Relaxed structures: WRh3

In WRh3, one W atom in 6 was replaced by Ag or Pb. All runs used one cell of 24 atoms, in which the atoms and the lattice relaxed.

Ag substituting for W in WRh3 (P63/mmc), 1 in 6, relaxed in r2SCAN:
{"group": "R32", "cell": {"a": 9.462, "c": 13.113}, "sites": [["Ag", "3b", 0, 0, 0.5], ["Rh", "9d", 0, 0.8336, 0], ["Rh", "9e", 0, 0.5014, 0.5], ["Rh", "18f", 0.0014, 0.8323, 0.6699], ["Rh", "18f", 0.0053, 0.5024, 0.8332], ["W", "6c", 0, 0, 0.1686], ["W", "9d", 0, 0.3338, 0]]}

Ag substituting for W in WRh3 (P63/mmc), 1 in 6, relaxed in PBEsol:
{"group": "R32", "cell": {"a": 9.417, "c": 13.057}, "sites": [["Ag", "3a", 0, 0, 0], ["Rh", "9d", 0, 0.5015, 0], ["Rh", "9e", 0, 0.8333, 0.5], ["Rh", "18f", 0.0011, 0.8322, 0.1697], ["Rh", "18f", 0.0048, 0.5024, 0.3331], ["W", "6c", 0, 0, 0.3316], ["W", "9e", 0, 0.3338, 0.5]]}

Ag substituting for W in WRh3 (P63/mmc), 1 in 6, relaxed in r2SCAN+SOC:
{"group": "R32", "cell": {"a": 9.462, "c": 13.116}, "sites": [["Ag", "3a", 0, 0, 0], ["Rh", "9d", 0, 0.5014, 0], ["Rh", "9e", 0, 0.8337, 0.5], ["Rh", "18f", 0.0014, 0.8324, 0.1699], ["Rh", "18f", 0.0052, 0.5024, 0.3331], ["W", "6c", 0, 0, 0.3314], ["W", "9e", 0, 0.3338, 0.5]]}

Ag substituting for W in WRh3 (P63/mmc), 1 in 6, relaxed in HSE06:
{"group": "R32", "cell": {"a": 9.407, "c": 13.068}, "sites": [["Ag", "3a", 0, 0, 0], ["Rh", "9d", 0, 0.5018, 0], ["Rh", "9e", 0, 0.8335, 0.5], ["Rh", "18f", 0.0017, 0.8322, 0.1704], ["Rh", "18f", 0.0056, 0.5029, 0.3332], ["W", "6c", 0, 0, 0.331], ["W", "9e", 0, 0.3339, 0.5]]}

Pb substituting for W in WRh3 (P63/mmc), 1 in 6, relaxed in r2SCAN:
{"group": "R32", "cell": {"a": 9.502, "c": 13.172}, "sites": [["Pb", "3a", 0, 0, 0], ["Rh", "9d", 0, 0.5013, 0], ["Rh", "9e", 0, 0.8339, 0.5], ["Rh", "18f", 0.001, 0.8303, 0.1705], ["Rh", "18f", 0.0084, 0.5032, 0.3327], ["W", "6c", 0, 0, 0.3317], ["W", "9e", 0, 0.3325, 0.5]]}

Pb substituting for W in WRh3 (P63/mmc), 1 in 6, relaxed in PBEsol:
{"group": "R32", "cell": {"a": 9.457, "c": 13.119}, "sites": [["Pb", "3a", 0, 0, 0], ["Rh", "9d", 0, 0.5013, 0], ["Rh", "9e", 0, 0.8337, 0.5], ["Rh", "18f", 0.0009, 0.83, 0.1704], ["Rh", "18f", 0.008, 0.5034, 0.3327], ["W", "6c", 0, 0, 0.3317], ["W", "9e", 0, 0.3327, 0.5]]}

Pb substituting for W in WRh3 (P63/mmc), 1 in 6, relaxed in r2SCAN+SOC:
{"group": "R32", "cell": {"a": 9.501, "c": 13.173}, "sites": [["Pb", "3a", 0, 0, 0], ["Rh", "9d", 0, 0.5013, 0], ["Rh", "9e", 0, 0.834, 0.5], ["Rh", "18f", 0.001, 0.8304, 0.1704], ["Rh", "18f", 0.0083, 0.5032, 0.3327], ["W", "6c", 0, 0, 0.3317], ["W", "9e", 0, 0.3325, 0.5]]}

Pb substituting for W in WRh3 (P63/mmc), 1 in 6, relaxed in HSE06:
{"group": "R32", "cell": {"a": 9.45, "c": 13.103}, "sites": [["Pb", "3a", 0, 0, 0], ["Rh", "9d", 0, 0.5015, 0], ["Rh", "9e", 0, 0.8337, 0.5], ["Rh", "18f", 0.0013, 0.8304, 0.1705], ["Rh", "18f", 0.0084, 0.5033, 0.3328], ["W", "6c", 0, 0, 0.3315], ["W", "9e", 0, 0.3323, 0.5]]}
